Ag4Cu3Al (I4/mmm)

Ag4Cu3Al was modelled from Pt4Cu3Al (I4/mmm) by replacing Pt by Ag.

Method
r2SCAN: meta-GGA DFT (VASP), gave the structure
HSE06: hybrid DFT (VASP), at the r2SCAN geometry
PBEsol: plane-wave DFT (VASP), relaxed for itself

Computing times, on virtual CPUs of a shared Intel Xeon server
Method | k-points | One run
r2SCAN (VASP) | 9×9×9 | 4.4 min on 4 CPUs
PBEsol (VASP) | 9×9×9 | 4.2 min on 1 CPU
LAK (VASP) | 9×9×9 | 11 min on 2 CPUs
OFR2 (VASP) | 9×9×9 | 3.4 min on 2 CPUs
HSE06 (VASP) | 8×8×8 | 41 min on 16 CPUs
One run is the wall time to compute the 8-atom cell from scratch, at fixed geometry with those k-points, plus any analysis of its bands, orbitals and charges, which differs between methods. HSE06 (VASP) takes its exact exchange from every second k-point along each axis.

A machine-learned potential finds that this structure, once disturbed, distorts and gains at least 7 meV per atom. HSE06 tends to make a metal's bands too wide and its moments too large, so a GGA is often nearer to measurement. The density of states is a broadened average over interpolated bands, and can be 20% or more from the value at the Fermi level itself.

Properties
Property | Method and value
Formation energy (eV/atom) | r2SCAN gives 0.048, PBEsol gives 0.009
Volume per atom (Å³) | r2SCAN gives 14.79, PBEsol gives 14.44
Bulk modulus (GPa) | r2SCAN gives 124, PBEsol gives 132
Density of states at E_F (states/eV per atom) | r2SCAN gives 0.28, HSE06 gives 0.20, PBEsol gives 0.30
Shear modulus (GPa) | r2SCAN gives 33, PBEsol gives 37
Debye temperature from elasticity (K) | r2SCAN gives 262, PBEsol gives 275

It has no band gap in r2SCAN. It has none in HSE06 either.

Stability
At 0 K, PBEsol finds no imaginary vibration at the zone centre, though the machine-learned potential PET-OMAD-S finds a vibration that is very soft or unstable. In r2SCAN it is unstable against its elements.

Structure
The crystal is tetragonal (I4/mmm). Its primitive cell in POSCAR format:
Ag4Cu3Al
1.0
0 -3.9566 0
-3.9566 0 0
1.9783 1.9783 -7.5559
Al Cu Ag
1 3 4
Direct
0.5 0.5 0
0 0 0
0.751 0.751 0.502
0.249 0.249 0.498
0.8732 0.3732 0.7464
0.1268 0.6268 0.2536
0.3732 0.8732 0.7464
0.6268 0.1268 0.2536